Relaxed structures from a DFT study of Zn on Al's site in AlP (F-43m)

They can include metastable forms, forms that only their symmetry keeps from distorting, and reference structures, such as a clean host or a free molecule. Many lattices were held, and may come from another functional.

A supercell with the defect (31 Al, 32 P and 1 Zn atoms, charge -1), relaxed in r2SCAN:
64
Lattice="0 10.945 0 -10.945 0 0 0 0 10.945" pbc="T T T"
Zn -10.944 -0.001 0
Al -5.472 0.001 -0.001
Al -8.222 2.723 0.021
Al -5.472 5.473 0
Al 0 5.473 -0.001
Al -2.722 8.223 0.021
P -9.576 1.369 1.37
P -4.099 1.367 1.368
P -6.838 4.107 1.367
P -1.368 4.098 1.368
P -9.578 6.846 1.368
P -4.108 6.837 1.367
P -6.847 9.577 1.368
P -1.37 9.575 1.37
Al -8.222 0.022 2.722
Al -10.923 2.723 2.722
Al -5.471 2.733 2.732
Al -8.212 5.474 2.732
Al -2.732 5.472 2.732
Al -5.473 8.213 2.732
Al -0.021 8.223 2.722
Al -2.722 10.924 2.722
P -6.838 1.366 4.108
P -1.368 1.367 4.099
P -9.579 4.107 4.108
P -4.104 4.103 4.104
P -6.842 6.841 4.104
P -1.367 6.837 4.108
P -9.578 9.577 4.099
P -4.108 9.578 4.108
Al -5.472 0.001 5.472
Al 0 0.001 5.472
Al -8.212 2.733 5.473
Al -2.732 2.733 5.471
Al -5.472 5.473 5.472
Al 0 5.473 5.472
Al -8.212 8.213 5.471
Al -2.732 8.213 5.473
P -9.578 1.367 6.847
P -4.108 1.366 6.838
P -6.842 4.103 6.842
P -1.367 4.107 6.838
P -9.579 6.837 6.838
P -4.104 6.841 6.842
P -6.838 9.578 6.838
P -1.368 9.577 6.847
Al -2.722 0.022 8.222
Al -5.473 2.733 8.212
Al -0.021 2.723 8.222
Al -8.212 5.472 8.212
Al -2.732 5.474 8.212
Al -10.923 8.223 8.222
Al -5.471 8.213 8.212
Al -8.222 10.924 8.222
P -6.847 1.367 9.578
P -1.369 1.368 9.577
P -9.578 4.098 9.578
P -4.108 4.107 9.579
P -6.838 6.837 9.579
P -1.368 6.846 9.578
P -9.576 9.575 9.576
P -4.099 9.577 9.578
Al -2.722 2.723 10.923
Al -8.222 8.223 10.923

A supercell with the defect (107 Al, 108 P and 1 Zn atoms, charge -1), relaxed in r2SCAN:
216
Lattice="0 16.4175 0 -16.4175 0 0 0 0 16.4175" pbc="T T T"
Al -10.956 0 0
Al -5.461 0 0
Zn 0 0 0
Al -13.696 2.721 0.024
Al -8.209 2.734 0
Al -10.945 5.473 0.002
Al 0 5.461 0
Al -13.683 8.209 0
Al -8.209 8.209 0
Al -2.734 8.209 0
Al -5.473 10.945 0.002
Al 0 10.956 0
Al -8.209 13.683 0
Al -2.721 13.696 0.023
P -15.048 1.369 1.37
P -9.579 1.367 1.368
P -4.097 1.368 1.367
P -12.309 4.109 1.366
P -6.84 4.104 1.369
P -1.368 4.096 1.368
P -15.05 6.839 1.368
P -9.575 6.842 1.369
P -4.104 6.84 1.369
P -12.314 9.577 1.369
P -6.842 9.575 1.369
P -1.368 9.579 1.367
P -15.05 12.321 1.367
P -9.577 12.314 1.369
P -4.109 12.309 1.366
P -12.321 15.05 1.368
P -1.369 15.048 1.369
P -6.839 15.05 1.367
Al -13.696 0.024 2.721
Al -8.209 0 2.734
Al -16.394 2.722 2.721
Al -10.949 2.736 2.736
Al -5.465 2.73 2.73
Al -13.681 5.468 2.736
Al -8.208 5.471 2.735
Al -2.73 5.465 2.73
Al -10.946 8.209 2.736
Al -5.471 8.208 2.735
Al 0 8.209 2.734
Al -8.209 10.947 2.735
Al -2.736 10.95 2.736
Al -13.687 10.953 2.73
Al -10.952 13.688 2.73
Al -5.468 13.682 2.736
Al -0.023 13.696 2.721
Al -2.721 16.395 2.721
P -12.308 1.366 4.11
P -6.84 1.369 4.104
P -1.367 1.368 4.097
P -15.052 4.109 4.109
P -9.576 4.105 4.105
P -4.103 4.103 4.103
P -12.313 6.841 4.105
P -6.84 6.84 4.105
P -1.369 6.84 4.104
P -15.049 9.577 4.104
P -9.577 9.577 4.105
P -4.105 9.577 4.105
P -12.314 12.314 4.103
P -6.841 12.313 4.105
P -1.366 12.309 4.109
P -9.577 15.049 4.104
P -15.05 15.05 4.097
P -4.109 15.052 4.109
Al -10.944 0.002 5.473
Al -5.473 -0.002 5.473
Al 0 0 5.461
Al -13.681 2.736 5.468
Al -8.208 2.736 5.471
Al -2.73 2.73 5.465
Al -16.416 5.473 5.473
Al -10.946 5.472 5.472
Al -5.47 5.47 5.47
Al -13.682 8.209 5.471
Al -8.209 8.209 5.472
Al -2.735 8.208 5.471
Al -10.947 10.947 5.47
Al -5.472 10.946 5.472
Al -0.002 10.945 5.473
Al -13.687 13.688 5.465
Al -8.209 13.682 5.471
Al -2.736 13.681 5.468
P -15.05 1.368 6.839
P -9.575 1.369 6.843
P -4.104 1.369 6.84
P -12.313 4.105 6.841
P -6.84 4.105 6.84
P -1.369 4.104 6.84
P -15.049 6.842 6.843
P -9.577 6.841 6.841
P -4.105 6.84 6.84
P -12.313 9.577 6.84
P -6.841 9.577 6.841
P -1.369 9.575 6.842
P -15.049 12.314 6.84
P -9.577 12.313 6.84
P -4.105 12.313 6.841
P -12.314 15.049 6.84
P -6.842 15.049 6.842
P -1.368 15.05 6.839
Al -13.683 0 8.209
Al -8.209 0 8.209
Al -2.734 0 8.209
Al -10.947 2.735 8.209
Al -5.471 2.736 8.208
Al 0 2.734 8.209
Al -13.682 5.471 8.209
Al -8.209 5.472 8.209
Al -2.736 5.471 8.208
Al -10.946 8.209 8.209
Al -5.472 8.209 8.209
Al 0 8.209 8.209
Al -13.682 10.946 8.208
Al -8.209 10.946 8.209
Al -2.735 10.947 8.209
Al -10.946 13.682 8.208
Al -5.471 13.682 8.209
Al 0 13.683 8.209
P -12.314 1.369 9.578
P -6.843 1.369 9.575
P -1.368 1.367 9.579
P -15.049 4.103 9.578
P -9.577 4.104 9.577
P -4.105 4.105 9.576
P -12.313 6.84 9.577
P -6.841 6.841 9.577
P -1.369 6.842 9.575
P -15.049 9.575 9.575
P -9.577 9.577 9.577
P -4.105 9.577 9.577
P -12.313 12.313 9.576
P -6.84 12.313 9.577
P -1.369 12.314 9.577
P -15.05 15.05 9.579
P -9.575 15.049 9.575
P -4.104 15.049 9.577
Al -5.473 0.002 10.944
Al -8.209 2.735 10.947
Al -2.736 2.736 10.949
Al -10.947 5.47 10.947
Al -5.472 5.472 10.946
Al -0.002 5.473 10.945
Al -13.682 8.208 10.947
Al -8.209 8.209 10.946
Al -2.736 8.209 10.946
Al -16.416 10.945 10.944
Al -10.946 10.946 10.946
Al -5.47 10.947 10.947
Al -13.681 13.681 10.949
Al -8.208 13.682 10.946
Al -10.945 16.416 10.945
Al 0 0 10.956
Al -13.688 2.73 10.953
Al -2.73 13.688 10.952
P -15.05 1.367 12.321
P -9.578 1.369 12.314
P -4.109 1.366 12.308
P -12.315 4.103 12.315
P -6.841 4.105 12.313
P -1.366 4.109 12.309
P -15.049 6.84 12.314
P -9.577 6.84 12.313
P -4.105 6.841 12.313
P -12.313 9.576 12.313
P -6.84 9.577 12.313
P -1.369 9.577 12.314
P -15.052 12.308 12.308
P -9.576 12.313 12.313
P -4.103 12.314 12.314
P -6.84 15.049 12.314
P -1.368 15.05 12.321
P -12.309 15.051 12.309
Al -8.209 0 13.683
Al -2.721 0.024 13.696
Al -10.953 2.73 13.688
Al -5.468 2.736 13.681
Al -0.024 2.721 13.696
Al -13.688 5.465 13.688
Al -8.209 5.471 13.682
Al -2.736 5.468 13.681
Al -10.947 8.208 13.682
Al -5.471 8.209 13.682
Al 0 8.209 13.683
Al -13.681 10.949 13.681
Al -8.208 10.946 13.682
Al -2.73 10.953 13.687
Al -16.394 13.696 13.696
Al -10.949 13.681 13.681
Al -5.465 13.688 13.687
Al -13.696 16.394 13.696
P -6.839 1.368 15.05
P -1.369 1.369 15.049
P -9.578 4.104 15.049
P -12.314 6.84 15.049
P -6.843 6.842 15.049
P -15.05 9.579 15.05
P -9.575 9.575 15.049
P -4.104 9.577 15.049
P -6.84 12.314 15.049
P -1.367 12.321 15.05
P -15.048 15.048 15.048
P -4.097 15.05 15.05
P -12.321 1.367 15.05
P -15.05 4.096 15.05
P -4.109 4.109 15.052
P -1.368 6.839 15.05
P -12.308 12.308 15.052
P -9.579 15.05 15.05
Al -2.721 2.722 16.394
Al -5.473 5.473 16.416
Al -10.944 10.944 16.416
Al -13.696 13.696 16.394

A supercell with the defect (31 Al, 32 P and 1 Zn atoms, charge -1), relaxed in HSE06 with r2SCAN's correction to the forces for the k-mesh:
64
Lattice="0 10.9393 0 -10.9393 0 0 0 0 10.9393" pbc="T T T"
Zn -10.938 0 -0.001
Al -5.469 0.001 0
Al -8.215 2.724 0.022
Al -5.469 5.47 -0.001
Al 0 5.47 0
Al -2.723 8.216 0.022
P -9.565 1.374 1.375
P -4.097 1.366 1.367
P -6.833 4.106 1.367
P -1.367 4.096 1.367
P -9.573 6.842 1.367
P -4.107 6.832 1.367
P -6.843 9.572 1.367
P -1.375 9.564 1.375
Al -8.215 0.023 2.723
Al -10.917 2.724 2.723
Al -5.468 2.732 2.731
Al -8.208 5.471 2.731
Al -2.731 5.469 2.731
Al -5.47 8.209 2.731
Al -0.022 8.216 2.723
Al -2.723 10.917 2.723
P -6.833 1.366 4.107
P -1.367 1.366 4.097
P -9.573 4.106 4.107
P -4.102 4.101 4.102
P -6.838 6.837 4.102
P -1.367 6.832 4.107
P -9.573 9.572 4.097
P -4.107 9.572 4.107
Al -5.469 0.001 5.469
Al 0 0.001 5.469
Al -8.208 2.732 5.47
Al -2.731 2.732 5.468
Al -5.469 5.47 5.469
Al 0.001 5.47 5.469
Al -8.208 8.209 5.468
Al -2.731 8.209 5.47
P -9.573 1.366 6.843
P -4.107 1.366 6.834
P -6.838 4.101 6.838
P -1.367 4.106 6.833
P -9.573 6.832 6.833
P -4.102 6.837 6.838
P -6.833 9.572 6.833
P -1.367 9.572 6.843
Al -2.723 0.023 8.215
Al -5.47 2.732 8.208
Al -0.022 2.724 8.215
Al -8.208 5.469 8.208
Al -2.731 5.471 8.208
Al -10.917 8.216 8.215
Al -5.468 8.209 8.208
Al -8.215 10.918 8.215
P -6.843 1.366 9.573
P -1.375 1.374 9.566
P -9.573 4.096 9.573
P -4.107 4.106 9.573
P -6.833 6.832 9.573
P -1.367 6.842 9.573
P -9.565 9.564 9.565
P -4.097 9.572 9.573
Al -2.723 2.724 10.917
Al -8.215 8.216 10.917

A supercell with the defect (31 Al, 32 P and 1 Zn atoms, charge -1), relaxed in PBEsol with r2SCAN's correction to the forces for the k-mesh:
64
Lattice="0 10.9427 0 -10.9427 0 0 0 0 10.9427" pbc="T T T"
Al -5.471 0.001 0
Al -8.222 2.721 0.023
Al -5.471 5.472 0
Al 0 5.472 0
Al -2.72 8.223 0.022
P -9.583 1.36 1.362
P -4.098 1.367 1.368
P -6.837 4.105 1.367
P -1.368 4.097 1.368
P -9.576 6.845 1.368
P -4.106 6.837 1.366
P -6.846 9.575 1.368
P -1.36 9.583 1.36
Al -8.221 0.023 2.721
Al -10.919 2.722 2.721
Al -5.47 2.732 2.731
Al -8.21 5.473 2.731
Al -2.731 5.471 2.731
Al -5.472 8.212 2.731
Al -0.022 8.223 2.72
Al -2.72 10.92 2.72
P -6.837 1.366 4.107
P -1.368 1.367 4.098
P -9.577 4.105 4.107
P -4.103 4.102 4.103
P -6.84 6.84 4.103
P -1.366 6.837 4.106
P -9.576 9.575 4.098
P -4.106 9.576 4.106
Al -5.471 0 5.471
Al 0 0.001 5.471
Al -8.211 2.732 5.472
Al -2.731 2.732 5.47
Al -5.471 5.472 5.471
Al 0 5.472 5.471
Al -8.21 8.211 5.47
Al -2.731 8.212 5.472
P -9.576 1.366 6.847
P -4.106 1.366 6.838
P -6.841 4.102 6.841
P -1.367 4.105 6.838
P -9.577 6.836 6.837
P -4.103 6.84 6.84
P -6.837 9.576 6.837
P -1.368 9.575 6.846
Al -2.721 0.023 8.221
Al -5.472 2.732 8.211
Al -0.023 2.721 8.222
Al -8.211 5.47 8.211
Al -2.731 5.473 8.21
Al -10.919 8.222 8.221
Al -5.47 8.211 8.21
Al -8.221 10.92 8.221
P -6.847 1.366 9.576
P -1.362 1.36 9.583
P -9.576 4.096 9.576
P -4.106 4.105 9.577
P -6.837 6.836 9.577
P -1.368 6.845 9.576
P -9.583 9.581 9.583
P -4.098 9.575 9.576
Zn -10.941 0.001 10.941
Al -2.721 2.722 10.919
Al -8.221 8.222 10.919
